Relaxed structures: TaSiAs

In TaSiAs, one Si atom in 8 was replaced by Al, Ga or Ge. All runs used one cell of 24 atoms, in which the atoms and the lattice relaxed.

Al substituting for Si in TaSiAs (P4/nmm), 1 in 8, relaxed in PBEsol (VASP):
{"group": "I-4m2", "cell": {"a": 6.976, "c": 15.743}, "sites": [["Al", "2a", 0, 0, 0], ["As", "8i", 0, 0.2488, 0.695], ["As", "8i", 0, 0.2488, 0.1936], ["Si", "2b", 0, 0, 0.5], ["Si", "4f", 0, 0.5, 0.5001], ["Si", "8g", 0.2495, 0.2495, 0.5], ["Ta", "8i", 0, 0.2498, 0.3724], ["Ta", "8i", 0, 0.2546, 0.8713]]}

Ga substituting for Si in TaSiAs (P4/nmm), 1 in 8, relaxed in PBEsol (VASP):
{"group": "I-4m2", "cell": {"a": 6.968, "c": 15.742}, "sites": [["As", "8i", 0, 0.2491, 0.1941], ["As", "8i", 0, 0.2494, 0.6952], ["Ga", "2a", 0, 0, 0], ["Si", "2b", 0, 0, 0.5], ["Si", "4f", 0, 0.5, 0.5003], ["Si", "8g", 0.2498, 0.2498, 0.5], ["Ta", "8i", 0, 0.2501, 0.3725], ["Ta", "8i", 0, 0.2538, 0.8714]]}

Ge substituting for Si in TaSiAs (P4/nmm), 1 in 8, relaxed in PBEsol (VASP):
{"group": "I-4m2", "cell": {"a": 6.979, "c": 15.707}, "sites": [["As", "8i", 0, 0.2497, 0.1946], ["As", "8i", 0, 0.2499, 0.6951], ["Ge", "2a", 0, 0, 0], ["Si", "2b", 0, 0, 0.5], ["Si", "4f", 0, 0.5, 0], ["Si", "8g", 0.2473, 0.2473, 0.5], ["Ta", "8i", 0, 0.2499, 0.3725], ["Ta", "8i", 0, 0.2523, 0.8721]]}
